Relaxed structures: Ta3NbV2C6

In Ta3NbV2C6, every Nb atom was replaced by Ti, Mo or Hf. Each began in the structure of Ta3NbV2C6, and the atoms and the lattice relaxed within its symmetry.

Ta3NbV2C6 (P4mm), relaxed in optB88-vdW (VASP):
{"group": "P4mm", "cell": {"a": 3.12, "c": 13.134}, "sites": [["C", "1a", 0, 0, 0.1746], ["C", "1a", 0, 0, 0.4932], ["C", "1a", 0, 0, 0.8302], ["C", "1b", 0.5, 0.5, 0.0027], ["C", "1b", 0.5, 0.5, 0.3402], ["C", "1b", 0.5, 0.5, 0.659], ["Nb", "1b", 0.5, 0.5, 0.1771], ["Ta", "1a", 0, 0, 0.0025], ["Ta", "1a", 0, 0, 0.6563], ["Ta", "1b", 0.5, 0.5, 0.832], ["V", "1a", 0, 0, 0.3407], ["V", "1b", 0.5, 0.5, 0.4915]]}

Ta3NbV2C6 (P4mm), relaxed in OFR2 (VASP):
{"group": "P4mm", "cell": {"a": 3.105, "c": 13.067}, "sites": [["C", "1a", 0, 0, 0.1746], ["C", "1a", 0, 0, 0.4932], ["C", "1a", 0, 0, 0.8302], ["C", "1b", 0.5, 0.5, 0.0027], ["C", "1b", 0.5, 0.5, 0.3403], ["C", "1b", 0.5, 0.5, 0.6589], ["Nb", "1b", 0.5, 0.5, 0.1768], ["Ta", "1a", 0, 0, 0.0024], ["Ta", "1a", 0, 0, 0.6566], ["Ta", "1b", 0.5, 0.5, 0.832], ["V", "1a", 0, 0, 0.3404], ["V", "1b", 0.5, 0.5, 0.4919]]}

Ta3TiV2C6 (P4mm), relaxed in PBEsol (our DFT code):
{"group": "P4mm", "cell": {"a": 3.071, "c": 12.896}, "sites": [["C", "1a", 0, 0, 0.1755], ["C", "1a", 0, 0, 0.4913], ["C", "1a", 0, 0, 0.8324], ["C", "1b", 0.5, 0.5, 0.0057], ["C", "1b", 0.5, 0.5, 0.3371], ["C", "1b", 0.5, 0.5, 0.6585], ["Ta", "1a", 0, 0, 0.0083], ["Ta", "1a", 0, 0, 0.6565], ["Ta", "1b", 0.5, 0.5, 0.8316], ["Ti", "1b", 0.5, 0.5, 0.1764], ["V", "1a", 0, 0, 0.3353], ["V", "1b", 0.5, 0.5, 0.4915]]}

Ta3TiV2C6 (P4mm), relaxed in OFR2 (VASP):
{"group": "P4mm", "cell": {"a": 3.087, "c": 12.969}, "sites": [["C", "1a", 0, 0, 0.1755], ["C", "1a", 0, 0, 0.4913], ["C", "1a", 0, 0, 0.8324], ["C", "1b", 0.5, 0.5, 0.0057], ["C", "1b", 0.5, 0.5, 0.3372], ["C", "1b", 0.5, 0.5, 0.6585], ["Ta", "1a", 0, 0, 0.0087], ["Ta", "1a", 0, 0, 0.656], ["Ta", "1b", 0.5, 0.5, 0.8315], ["Ti", "1b", 0.5, 0.5, 0.177], ["V", "1a", 0, 0, 0.3353], ["V", "1b", 0.5, 0.5, 0.491]]}

Ta3TiV2C6 (P4mm), relaxed in r2SCAN+SOC (our DFT code):
{"group": "P4mm", "cell": {"a": 3.088, "c": 12.976}, "sites": [["C", "1a", 0, 0, 0.1752], ["C", "1a", 0, 0, 0.4915], ["C", "1a", 0, 0, 0.8324], ["C", "1b", 0.5, 0.5, 0.0054], ["C", "1b", 0.5, 0.5, 0.3372], ["C", "1b", 0.5, 0.5, 0.6589], ["Ta", "1a", 0, 0, 0.0089], ["Ta", "1a", 0, 0, 0.6556], ["Ta", "1b", 0.5, 0.5, 0.8316], ["Ti", "1b", 0.5, 0.5, 0.1771], ["V", "1a", 0, 0, 0.3357], ["V", "1b", 0.5, 0.5, 0.4904]]}

Ta3TiV2C6 (P4mm), relaxed in HSE06 (our DFT code):
{"group": "P4mm", "cell": {"a": 3.075, "c": 12.902}, "sites": [["C", "1a", 0, 0, 0.1761], ["C", "1a", 0, 0, 0.4907], ["C", "1a", 0, 0, 0.8323], ["C", "1b", 0.5, 0.5, 0.0059], ["C", "1b", 0.5, 0.5, 0.3374], ["C", "1b", 0.5, 0.5, 0.6583], ["Ta", "1a", 0, 0, 0.0088], ["Ta", "1a", 0, 0, 0.6553], ["Ta", "1b", 0.5, 0.5, 0.8314], ["Ti", "1b", 0.5, 0.5, 0.1775], ["V", "1a", 0, 0, 0.3361], ["V", "1b", 0.5, 0.5, 0.4902]]}

Ta3MoV2C6 (P4mm), relaxed in PBEsol (our DFT code):
{"group": "P4mm", "cell": {"a": 3.074, "c": 12.93}, "sites": [["C", "1a", 0, 0, 0.176], ["C", "1a", 0, 0, 0.492], ["C", "1a", 0, 0, 0.8312], ["C", "1b", 0.5, 0.5, 0.004], ["C", "1b", 0.5, 0.5, 0.3377], ["C", "1b", 0.5, 0.5, 0.6582], ["Mo", "1b", 0.5, 0.5, 0.1771], ["Ta", "1a", 0, 0, 0.0047], ["Ta", "1a", 0, 0, 0.6571], ["Ta", "1b", 0.5, 0.5, 0.8323], ["V", "1a", 0, 0, 0.338], ["V", "1b", 0.5, 0.5, 0.4916]]}

Ta3MoV2C6 (P4mm), relaxed in OFR2 (VASP):
{"group": "P4mm", "cell": {"a": 3.09, "c": 13.01}, "sites": [["C", "1a", 0, 0, 0.1755], ["C", "1a", 0, 0, 0.4923], ["C", "1a", 0, 0, 0.8311], ["C", "1b", 0.5, 0.5, 0.0045], ["C", "1b", 0.5, 0.5, 0.3382], ["C", "1b", 0.5, 0.5, 0.6576], ["Mo", "1b", 0.5, 0.5, 0.1795], ["Ta", "1a", 0, 0, 0.0034], ["Ta", "1a", 0, 0, 0.6576], ["Ta", "1b", 0.5, 0.5, 0.8322], ["V", "1a", 0, 0, 0.3378], ["V", "1b", 0.5, 0.5, 0.4904]]}

Ta3MoV2C6 (P4mm), relaxed in r2SCAN+SOC (our DFT code):
{"group": "P4mm", "cell": {"a": 3.09, "c": 13.02}, "sites": [["C", "1a", 0, 0, 0.1753], ["C", "1a", 0, 0, 0.4924], ["C", "1a", 0, 0, 0.831], ["C", "1b", 0.5, 0.5, 0.0045], ["C", "1b", 0.5, 0.5, 0.3382], ["C", "1b", 0.5, 0.5, 0.6578], ["Mo", "1b", 0.5, 0.5, 0.1806], ["Ta", "1a", 0, 0, 0.0031], ["Ta", "1a", 0, 0, 0.6574], ["Ta", "1b", 0.5, 0.5, 0.8322], ["V", "1a", 0, 0, 0.3379], ["V", "1b", 0.5, 0.5, 0.4895]]}

Ta3MoV2C6 (P4mm), relaxed in HSE06 (our DFT code):
{"group": "P4mm", "cell": {"a": 3.076, "c": 12.943}, "sites": [["C", "1a", 0, 0, 0.1762], ["C", "1a", 0, 0, 0.4915], ["C", "1a", 0, 0, 0.831], ["C", "1b", 0.5, 0.5, 0.0054], ["C", "1b", 0.5, 0.5, 0.3388], ["C", "1b", 0.5, 0.5, 0.6569], ["Mo", "1b", 0.5, 0.5, 0.1815], ["Ta", "1a", 0, 0, 0.003], ["Ta", "1a", 0, 0, 0.6579], ["Ta", "1b", 0.5, 0.5, 0.832], ["V", "1a", 0, 0, 0.3374], ["V", "1b", 0.5, 0.5, 0.4884]]}

Ta3HfV2C6 (P4mm), relaxed in PBEsol (our DFT code):
{"group": "P4mm", "cell": {"a": 3.109, "c": 13.06}, "sites": [["C", "1a", 0, 0, 0.1732], ["C", "1a", 0, 0, 0.4939], ["C", "1a", 0, 0, 0.83], ["C", "1b", 0.5, 0.5, 0.3441], ["C", "1b", 0.5, 0.5, 0.6588], ["C", "1b", 0.5, 0.5, 0.9993], ["Hf", "1b", 0.5, 0.5, 0.1759], ["Ta", "1a", 0, 0, 0.0017], ["Ta", "1a", 0, 0, 0.657], ["Ta", "1b", 0.5, 0.5, 0.8289], ["V", "1a", 0, 0, 0.3421], ["V", "1b", 0.5, 0.5, 0.4951]]}

Ta3HfV2C6 (P4mm), relaxed in optB88-vdW (VASP):
{"group": "P4mm", "cell": {"a": 3.14, "c": 13.195}, "sites": [["C", "1a", 0, 0, 0.1725], ["C", "1a", 0, 0, 0.494], ["C", "1a", 0, 0, 0.83], ["C", "1b", 0.5, 0.5, 0.3442], ["C", "1b", 0.5, 0.5, 0.6591], ["C", "1b", 0.5, 0.5, 0.9993], ["Hf", "1b", 0.5, 0.5, 0.1764], ["Ta", "1a", 0, 0, 0.002], ["Ta", "1a", 0, 0, 0.6564], ["Ta", "1b", 0.5, 0.5, 0.8288], ["V", "1a", 0, 0, 0.3428], ["V", "1b", 0.5, 0.5, 0.4945]]}

Ta3HfV2C6 (P4mm), relaxed in OFR2 (VASP):
{"group": "P4mm", "cell": {"a": 3.124, "c": 13.127}, "sites": [["C", "1a", 0, 0, 0.1728], ["C", "1a", 0, 0, 0.494], ["C", "1a", 0, 0, 0.8301], ["C", "1b", 0.5, 0.5, 0.3441], ["C", "1b", 0.5, 0.5, 0.6589], ["C", "1b", 0.5, 0.5, 0.9994], ["Hf", "1b", 0.5, 0.5, 0.1761], ["Ta", "1a", 0, 0, 0.002], ["Ta", "1a", 0, 0, 0.6567], ["Ta", "1b", 0.5, 0.5, 0.8289], ["V", "1a", 0, 0, 0.3424], ["V", "1b", 0.5, 0.5, 0.4946]]}

Ta3HfV2C6 (P4mm), relaxed in r2SCAN+SOC (our DFT code):
{"group": "P4mm", "cell": {"a": 3.125, "c": 13.143}, "sites": [["C", "1a", 0, 0, 0.1722], ["C", "1a", 0, 0, 0.4943], ["C", "1a", 0, 0, 0.8299], ["C", "1b", 0.5, 0.5, 0.3444], ["C", "1b", 0.5, 0.5, 0.6592], ["C", "1b", 0.5, 0.5, 0.999], ["Hf", "1b", 0.5, 0.5, 0.1764], ["Ta", "1a", 0, 0, 0.0017], ["Ta", "1a", 0, 0, 0.6563], ["Ta", "1b", 0.5, 0.5, 0.8288], ["V", "1a", 0, 0, 0.3435], ["V", "1b", 0.5, 0.5, 0.4943]]}

Ta3HfV2C6 (P4mm), relaxed in HSE06 (our DFT code):
{"group": "P4mm", "cell": {"a": 3.115, "c": 13.083}, "sites": [["C", "1a", 0, 0, 0.1727], ["C", "1a", 0, 0, 0.4935], ["C", "1a", 0, 0, 0.8297], ["C", "1b", 0.5, 0.5, 0.3454], ["C", "1b", 0.5, 0.5, 0.6586], ["C", "1b", 0.5, 0.5, 0.999], ["Hf", "1b", 0.5, 0.5, 0.1768], ["Ta", "1a", 0, 0, 0.0017], ["Ta", "1a", 0, 0, 0.656], ["Ta", "1b", 0.5, 0.5, 0.8285], ["V", "1a", 0, 0, 0.3441], ["V", "1b", 0.5, 0.5, 0.4941]]}
